Relaxed structures: SrNiRuGe2

Biaxial strain was applied to SrNiRuGe2 in the (001) plane. Positive strain is tensile. The atoms and the rest of the lattice relaxed, so that the only stress is the imposed one.

SrNiRuGe2 (I-4m2), relaxed in rMS-RPBEl (VASP):
{"group": "I-4m2", "cell": {"a": 4.085, "c": 11.158}, "sites": [["Ge", "4e", 0, 0, 0.3641], ["Ni", "2c", 0, 0.5, 0.25], ["Ru", "2d", 0, 0.5, 0.75], ["Sr", "2a", 0, 0, 0]]}

SrNiRuGe2 (I-4m2), -3% biaxial strain in the (001) plane, relaxed in r2SCAN (our DFT code):
{"group": "I-4m2", "cell": {"a": 3.955, "c": 11.71}, "sites": [["Ge", "4e", 0, 0, 0.3624], ["Ni", "2c", 0, 0.5, 0.25], ["Ru", "2d", 0, 0.5, 0.75], ["Sr", "2a", 0, 0, 0]]}

SrNiRuGe2 (I-4m2), -3% biaxial strain in the (001) plane, relaxed in PBEsol (our DFT code):
{"group": "I-4m2", "cell": {"a": 3.938, "c": 11.376}, "sites": [["Ge", "4e", 0, 0, 0.3668], ["Ni", "2c", 0, 0.5, 0.25], ["Ru", "2d", 0, 0.5, 0.75], ["Sr", "2a", 0, 0, 0]]}

SrNiRuGe2 (I-4m2), -3% biaxial strain in the (001) plane, relaxed in r2SCAN+rVV10 (our DFT code):
{"group": "I-4m2", "cell": {"a": 3.946, "c": 11.547}, "sites": [["Ge", "4e", 0, 0, 0.3641], ["Ni", "2c", 0, 0.5, 0.25], ["Ru", "2d", 0, 0.5, 0.75], ["Sr", "2a", 0, 0, 0]]}

SrNiRuGe2 (I-4m2), -3% biaxial strain in the (001) plane, relaxed in rMS-RPBEl (VASP):
{"group": "I-4m2", "cell": {"a": 3.963, "c": 11.69}, "sites": [["Ge", "4e", 0, 0, 0.3625], ["Ni", "2c", 0, 0.5, 0.25], ["Ru", "2d", 0, 0.5, 0.75], ["Sr", "2a", 0, 0, 0]]}

SrNiRuGe2 (I-4m2), -3% biaxial strain in the (001) plane, relaxed in HSE06 (our DFT code):
{"group": "I-4m2", "cell": {"a": 3.96, "c": 11.495}, "sites": [["Ge", "4e", 0, 0, 0.3627], ["Ni", "2c", 0, 0.5, 0.25], ["Ru", "2d", 0, 0.5, 0.75], ["Sr", "2a", 0, 0, 0]]}

SrNiRuGe2 (I-4m2), -1.5% biaxial strain in the (001) plane, relaxed in r2SCAN (our DFT code):
{"group": "I-4m2", "cell": {"a": 4.016, "c": 11.409}, "sites": [["Ge", "4e", 0, 0, 0.3631], ["Ni", "2c", 0, 0.5, 0.25], ["Ru", "2d", 0, 0.5, 0.75], ["Sr", "2a", 0, 0, 0]]}

SrNiRuGe2 (I-4m2), -1.5% biaxial strain in the (001) plane, relaxed in PBEsol (our DFT code):
{"group": "I-4m2", "cell": {"a": 3.999, "c": 11.12}, "sites": [["Ge", "4e", 0, 0, 0.367], ["Ni", "2c", 0, 0.5, 0.25], ["Ru", "2d", 0, 0.5, 0.75], ["Sr", "2a", 0, 0, 0]]}

SrNiRuGe2 (I-4m2), -1.5% biaxial strain in the (001) plane, relaxed in r2SCAN+rVV10 (our DFT code):
{"group": "I-4m2", "cell": {"a": 4.007, "c": 11.27}, "sites": [["Ge", "4e", 0, 0, 0.3646], ["Ni", "2c", 0, 0.5, 0.25], ["Ru", "2d", 0, 0.5, 0.75], ["Sr", "2a", 0, 0, 0]]}

SrNiRuGe2 (I-4m2), -1.5% biaxial strain in the (001) plane, relaxed in rMS-RPBEl (VASP):
{"group": "I-4m2", "cell": {"a": 4.024, "c": 11.342}, "sites": [["Ge", "4e", 0, 0, 0.3641], ["Ni", "2c", 0, 0.5, 0.25], ["Ru", "2d", 0, 0.5, 0.75], ["Sr", "2a", 0, 0, 0]]}

SrNiRuGe2 (I-4m2), -1.5% biaxial strain in the (001) plane, relaxed in HSE06 (our DFT code):
{"group": "I-4m2", "cell": {"a": 4.022, "c": 11.247}, "sites": [["Ge", "4e", 0, 0, 0.3631], ["Ni", "2c", 0, 0.5, 0.25], ["Ru", "2d", 0, 0.5, 0.75], ["Sr", "2a", 0, 0, 0]]}

SrNiRuGe2 (I-4m2), +1.5% biaxial strain in the (001) plane, relaxed in r2SCAN (our DFT code):
{"group": "I-4m2", "cell": {"a": 4.138, "c": 10.949}, "sites": [["Ge", "4e", 0, 0, 0.3637], ["Ni", "2c", 0, 0.5, 0.25], ["Ru", "2d", 0, 0.5, 0.75], ["Sr", "2a", 0, 0, 0]]}

SrNiRuGe2 (I-4m2), +1.5% biaxial strain in the (001) plane, relaxed in PBEsol (our DFT code):
{"group": "I-4m2", "cell": {"a": 4.121, "c": 10.712}, "sites": [["Ge", "4e", 0, 0, 0.3669], ["Ni", "2c", 0, 0.5, 0.25], ["Ru", "2d", 0, 0.5, 0.75], ["Sr", "2a", 0, 0, 0]]}

SrNiRuGe2 (I-4m2), +1.5% biaxial strain in the (001) plane, relaxed in r2SCAN+rVV10 (our DFT code):
{"group": "I-4m2", "cell": {"a": 4.129, "c": 10.826}, "sites": [["Ge", "4e", 0, 0, 0.3651], ["Ni", "2c", 0, 0.5, 0.25], ["Ru", "2d", 0, 0.5, 0.75], ["Sr", "2a", 0, 0, 0]]}

SrNiRuGe2 (I-4m2), +1.5% biaxial strain in the (001) plane, relaxed in rMS-RPBEl (VASP):
{"group": "I-4m2", "cell": {"a": 4.146, "c": 10.996}, "sites": [["Ge", "4e", 0, 0, 0.3629], ["Ni", "2c", 0, 0.5, 0.25], ["Ru", "2d", 0, 0.5, 0.75], ["Sr", "2a", 0, 0, 0]]}

SrNiRuGe2 (I-4m2), +1.5% biaxial strain in the (001) plane, relaxed in HSE06 (our DFT code):
{"group": "I-4m2", "cell": {"a": 4.144, "c": 10.837}, "sites": [["Ge", "4e", 0, 0, 0.3635], ["Ni", "2c", 0, 0.5, 0.25], ["Ru", "2d", 0, 0.5, 0.75], ["Sr", "2a", 0, 0, 0]]}

SrNiRuGe2 (I-4m2), +3% biaxial strain in the (001) plane, relaxed in r2SCAN (our DFT code):
{"group": "I-4m2", "cell": {"a": 4.2, "c": 10.732}, "sites": [["Ge", "4e", 0, 0, 0.3633], ["Ni", "2c", 0, 0.5, 0.25], ["Ru", "2d", 0, 0.5, 0.75], ["Sr", "2a", 0, 0, 0]]}

SrNiRuGe2 (I-4m2), +3% biaxial strain in the (001) plane, relaxed in PBEsol (our DFT code):
{"group": "I-4m2", "cell": {"a": 4.182, "c": 10.527}, "sites": [["Ge", "4e", 0, 0, 0.3659], ["Ni", "2c", 0, 0.5, 0.25], ["Ru", "2d", 0, 0.5, 0.75], ["Sr", "2a", 0, 0, 0]]}

SrNiRuGe2 (I-4m2), +3% biaxial strain in the (001) plane, relaxed in AM05 (VASP):
{"group": "I-4m2", "cell": {"a": 4.182, "c": 10.532}, "sites": [["Ge", "4e", 0, 0, 0.3655], ["Ni", "2c", 0, 0.5, 0.25], ["Ru", "2d", 0, 0.5, 0.75], ["Sr", "2a", 0, 0, 0]]}

SrNiRuGe2 (I-4m2), +3% biaxial strain in the (001) plane, relaxed in r2SCAN+rVV10 (our DFT code):
{"group": "I-4m2", "cell": {"a": 4.19, "c": 10.627}, "sites": [["Ge", "4e", 0, 0, 0.3646], ["Ni", "2c", 0, 0.5, 0.25], ["Ru", "2d", 0, 0.5, 0.75], ["Sr", "2a", 0, 0, 0]]}

SrNiRuGe2 (I-4m2), +3% biaxial strain in the (001) plane, relaxed in rMS-RPBEl (VASP):
{"group": "I-4m2", "cell": {"a": 4.208, "c": 10.753}, "sites": [["Ge", "4e", 0, 0, 0.3635], ["Ni", "2c", 0, 0.5, 0.25], ["Ru", "2d", 0, 0.5, 0.75], ["Sr", "2a", 0, 0, 0]]}

SrNiRuGe2 (I-4m2), +3% biaxial strain in the (001) plane, relaxed in HSE06 (our DFT code):
{"group": "I-4m2", "cell": {"a": 4.205, "c": 10.654}, "sites": [["Ge", "4e", 0, 0, 0.3634], ["Ni", "2c", 0, 0.5, 0.25], ["Ru", "2d", 0, 0.5, 0.75], ["Sr", "2a", 0, 0, 0]]}

SrNiRuGe2 (I-4m2), +3% biaxial strain in the (001) plane, other dimensions held, relaxed in r2SCAN (our DFT code):
{"group": "I-4m2", "cell": {"a": 4.2, "c": 11.172}, "sites": [["Ge", "4e", 0, 0, 0.3595], ["Ni", "2c", 0, 0.5, 0.25], ["Ru", "2d", 0, 0.5, 0.75], ["Sr", "2a", 0, 0, 0]]}

SrNiRuGe2 (I-4m2), +3% biaxial strain in the (001) plane, other dimensions held, relaxed in PBEsol (our DFT code):
{"group": "I-4m2", "cell": {"a": 4.182, "c": 10.902}, "sites": [["Ge", "4e", 0, 0, 0.3631], ["Ni", "2c", 0, 0.5, 0.25], ["Ru", "2d", 0, 0.5, 0.75], ["Sr", "2a", 0, 0, 0]]}

SrNiRuGe2 (I-4m2), +3% biaxial strain in the (001) plane, other dimensions held, relaxed in r2SCAN+rVV10 (our DFT code):
{"group": "I-4m2", "cell": {"a": 4.19, "c": 11.036}, "sites": [["Ge", "4e", 0, 0, 0.3612], ["Ni", "2c", 0, 0.5, 0.25], ["Ru", "2d", 0, 0.5, 0.75], ["Sr", "2a", 0, 0, 0]]}

SrNiRuGe2 (I-4m2), +3% biaxial strain in the (001) plane, other dimensions held, relaxed in rMS-RPBEl (VASP):
{"group": "I-4m2", "cell": {"a": 4.208, "c": 11.158}, "sites": [["Ge", "4e", 0, 0, 0.3596], ["Ni", "2c", 0, 0.5, 0.25], ["Ru", "2d", 0, 0.5, 0.75], ["Sr", "2a", 0, 0, 0]]}

SrNiRuGe2 (I-4m2), +3% biaxial strain in the (001) plane, other dimensions held, relaxed in HSE06 (our DFT code):
{"group": "I-4m2", "cell": {"a": 4.205, "c": 11.028}, "sites": [["Ge", "4e", 0, 0, 0.3598], ["Ni", "2c", 0, 0.5, 0.25], ["Ru", "2d", 0, 0.5, 0.75], ["Sr", "2a", 0, 0, 0]]}
